Relaxed structures: Y2Pd4Sn

Films of Y2Pd4Sn with (10-11) faces were cut to different thicknesses. Each has the bulk's composition, and bare surfaces. Indices refer to the conventional cell of the ordered crystal (R-3m). The in-plane lattice was held at the bulk's, and all atoms relaxed.

Y2Pd4Sn (R-3m), relaxed in PBEsol (Quantum ESPRESSO):
{"group": "R-3m", "cell": {"a": 4.525, "c": 23.025}, "sites": [["Pd", "6c", 0, 0, 0.1746], ["Pd", "6c", 0, 0, 0.3005], ["Sn", "3a", 0, 0, 0], ["Y", "6c", 0, 0, 0.4282]]}

The (10-11) surface of Y2Pd4Sn (R-3m), 3.9 Å film, relaxed in r2SCAN (VASP):
7
Lattice="4.5438 0 0 -2.2719 7.9798 0 0 0 16.3075" pbc="T T F"
Pd 0 2.924 6.486
Pd 0 0.288 7.145
Y 2.272 4.462 7.216
Sn 0 7.307 8.154
Y 0 2.172 9.092
Pd 2.272 6.347 9.163
Pd 2.272 3.71 9.821

The (10-11) surface of Y2Pd4Sn (R-3m), 3.9 Å film, relaxed in PBEsol (Quantum ESPRESSO):
7
Lattice="4.5247 0 0 -2.2623 7.7857 0 0 0 16.3075" pbc="T T F"
Pd 0 2.881 6.517
Pd 0 0.258 7.11
Y 2.262 4.383 7.22
Sn 0 7.129 8.154
Y 0 2.09 9.088
Pd 2.262 6.215 9.197
Pd 2.262 3.592 9.79

The (10-11) surface of Y2Pd4Sn (R-3m), 7.7 Å film, relaxed in r2SCAN (VASP):
14
Lattice="4.5438 0 0 -2.2719 7.9798 0 0 0 20.1695" pbc="T T F"
Y 2.272 5.029 7.064
Pd 0 3.495 7.286
Pd 0 0.872 7.506
Sn 0 7.714 8.132
Pd 2.272 2.587 8.737
Pd 2.272 6.561 9.29
Y 0 4.63 9.901
Y 0 1.332 10.268
Pd 0 7.381 10.88
Pd 2.272 3.375 11.432
Sn 2.272 6.228 12.037
Pd 0 5.09 12.663
Pd 0 2.467 12.884
Y 2.272 0.932 13.106

The (10-11) surface of Y2Pd4Sn (R-3m), 7.7 Å film, relaxed in PBEsol (Quantum ESPRESSO):
14
Lattice="4.5247 0 0 -2.2623 7.7857 0 0 0 20.1695" pbc="T T F"
Y 2.262 4.975 7.04
Pd 0 3.471 7.277
Pd 0 0.875 7.538
Sn 0 7.546 8.144
Pd 2.262 2.586 8.726
Pd 2.262 6.393 9.306
Y 0 4.514 9.881
Y 0 1.303 10.288
Pd 0 7.21 10.864
Pd 2.262 3.231 11.443
Sn 2.262 6.057 12.026
Pd 0 4.942 12.631
Pd 0 2.346 12.893
Y 2.262 0.842 13.13

The (10-11) surface of Y2Pd4Sn (R-3m), 11.6 Å film, relaxed in r2SCAN (VASP):
21
Lattice="4.5438 0 0 -2.2719 7.9798 0 0 0 24.0315" pbc="T T F"
Y 2.272 4.803 7.225
Pd 0 0.602 7.401
Pd 0 3.33 7.772
Sn 0 7.225 7.923
Pd 2.272 2.04 8.404
Pd 2.272 6.433 9.336
Y 0 1.249 10.099
Y 0 4.599 10.368
Pd 0 7.472 10.791
Pd 2.272 2.723 11.192
Sn 2.272 6.634 12.016
Pd 0 2.566 12.839
Pd 0 5.797 13.24
Y 2.272 0.69 13.663
Y 2.272 4.04 13.932
Pd 2.272 6.836 14.695
Pd 0 3.249 15.628
Sn 0 6.044 16.109
Pd 2.272 1.959 16.259
Pd 2.272 4.687 16.631
Y 0 0.486 16.807

The (10-11) surface of Y2Pd4Sn (R-3m), 11.6 Å film, relaxed in PBEsol (Quantum ESPRESSO):
21
Lattice="4.5247 0 0 -2.2623 7.7857 0 0 0 24.0315" pbc="T T F"
Y 2.262 4.735 7.186
Pd 0 0.616 7.414
Pd 0 3.322 7.738
Sn 0 7.087 7.978
Pd 2.262 2.069 8.438
Pd 2.262 6.271 9.362
Y 0 1.243 10.086
Y 0 4.498 10.341
Pd 0 7.345 10.826
Pd 2.262 2.682 11.199
Sn 2.262 6.473 12.016
Pd 0 2.479 12.832
Pd 0 5.601 13.205
Y 2.262 0.662 13.691
Y 2.262 3.917 13.945
Pd 2.262 6.675 14.669
Pd 0 3.091 15.594
Sn 0 5.859 16.053
Pd 2.262 1.838 16.294
Pd 2.262 4.545 16.618
Y 0 0.425 16.845
